CaAg2S4 (I41/a)

This crystal was modelled from CaAg2O4 (I41/a) by replacing O by S.

How was it computed?
Structure relaxed by r2SCAN in our DFT code. Also run on that structure: the hybrid HSE06 (VASP). Relaxed separately: PBEsol (our DFT code).

Computing times, on virtual CPUs of a shared AMD EPYC server
Method | k-points | One run
r2SCAN (our DFT code) | 6×6×6 | 2.7 min on 1 CPU
r2SCAN (VASP) | 6×6×6 | not given
PBEsol (our DFT code) | 6×6×6 | 78 s on 1 CPU
r2SCAN+D3(BJ) (our DFT code) | 6×6×6 | 74 s on 1 CPU
HSE06 (VASP) | 3×3×3 | not given
revPBE0 (our DFT code) | 3×3×3 | 97 s on 2 CPUs
One run is the wall time to compute the 14-atom cell from scratch, at fixed geometry with those k-points, plus any analysis of its bands, orbitals and charges, which differs between methods.

The formation energy's elemental references include the S8 molecule.

Where are the atoms?
The crystal is tetragonal (I41/a). Its primitive cell in POSCAR format:
CaAg2S4
1.0
-3.5275 3.5275 5.9811
3.5275 -3.5275 5.9811
3.5275 3.5275 -5.9811
S Ca Ag
8 2 4
Direct
0.2441 0.0961 0.4459
0.5059 0.1539 0.0541
0.8461 0.9002 0.352
0.9039 0.3498 0.148
0.6502 0.7981 0.5541
0.0998 0.4519 0.9459
0.5481 0.4941 0.648
0.2019 0.7559 0.852
0.25 0.75 0.5
0.5 0.5 0
0.375 0.125 0.25
0.875 0.125 0.25
0.875 0.125 0.75
0.875 0.625 0.75

What does the calculation predict?
Band gap (eV): r2SCAN gives 0.14, HSE06 gives 0.33, PBEsol gives 0.04
Formation energy (eV/atom): r2SCAN gives −0.622, PBEsol gives −0.540
Volume per atom (Å³): r2SCAN gives 21.26, PBEsol gives 20.54
Bulk modulus (GPa): PBEsol gives 56
Shear modulus (GPa): PBEsol gives 16

The r2SCAN gap is so narrow that the bands may be crossed or inverted. revPBE0 typically makes a semiconductor's gap 0.6 eV too wide. The hybrid revPBE0 in our DFT code disagrees on the band gap, giving 0.96 eV. The machine-learned potential SevenNet-l3i5 has no result, as it relaxes the crystal to another structure.

What is known of its stability?
At 0 K, PBEsol finds no imaginary vibration at the zone centre.